Relaxed structures: TaTi2C2

In TaTi2C2, every Ti atom was replaced by Al, V, Zr or W. Each began in the structure of TaTi2C2, and the atoms and the lattice relaxed within its symmetry.

TaV2C2 (P63/mmc), held on the lattice of TaTi2C2, spin-polarized, relaxed in PBEsol (GPAW):
{"group": "P6_3/mmc", "cell": {"a": 3.087, "c": 15.128}, "sites": [["C", "4f", "1/3", "2/3", 0.0926], ["Ta", "2a", 0, 0, 0], ["V", "4f", "1/3", "2/3", 0.6588]]}
